Crystal record: Sc3Y2Ga2N7 (R3m)

Sc3Y2Ga2N7 was derived from Sc3In2Ga2N7 (R3m; itself made from ScN by substitution) by replacing In by Y.

Method
Structure relaxed by HSE06 in the program VASP. Also run on that structure: G0W0@r2SCAN (VASP). Relaxed separately: r2SCAN (VASP).

Computing times, on virtual CPUs of a shared Intel Xeon server
Method | k-points | One run
HSE06 (VASP) | 4×4×4 | 63 min on 16 CPUs
r2SCAN (VASP) | 9×9×9 | 3.7 min on 8 CPUs
G0W0@r2SCAN (VASP) | 4×4×4 | 28 min on 16 CPUs
One run is the wall time to compute the 14-atom cell from scratch, at fixed geometry with those k-points, plus any analysis of its bands, orbitals and charges, which differs between methods. Semilocal runs correct the energies, forces and stresses of HSE06 (VASP) for a coarse k-mesh, and a single run's time leaves them out.

The G0W0@r2SCAN gap is rough, as its basis and k-mesh aren't fully converged. The HSE06 k-mesh is coarse, which can put its gap about 0.1 eV off.

Properties
Property | Method and value
Band gap (eV) | HSE06 gives 1.38, G0W0@r2SCAN gives 1.04, r2SCAN gives 0.80
Formation energy (eV/atom) | HSE06 gives −1.400, r2SCAN gives −1.501
Volume per atom (Å³) | HSE06 gives 11.65, r2SCAN gives 11.76
Harmonic-mean electron mass (m_e) | r2SCAN gives 0.399

In HSE06 the gap is indirect; the valence edge is mainly N p; the conduction edge is mainly Y d and Sc d. PBEsol in the program VASP disagrees on the band gap, giving 0.33 eV. Local-orbital WC in the program SIESTA disagrees on the band gap, giving 0.34 eV.

Stability
At 0 K, the machine-learned potential MACE-MPA-0 finds no imaginary vibration in a supercell of 56 atoms.

Structure
Trigonal, R3m (No. 160, hexagonal axes), with a = 3.225 Å, c = 54.295 Å
N 3a (0, 0, 0.6431), 3a (0, 0, 0.9300), 3a (0, 0, 0.2203), 3a (0, 0, 0.5010), 3a (0, 0, 0.7867), 3a (0, 0, 0.0666), 3a (0, 0, 0.3529)
Sc 3a (0, 0, 0.2864), 3a (0, 0, 0.1437), 3a (0, 0, 0.7092)
Ga 3a (0, 0, 0.9979), 3a (0, 0, 0.5749)
Y 3a (0, 0, 0.8609), 3a (0, 0, 0.4265)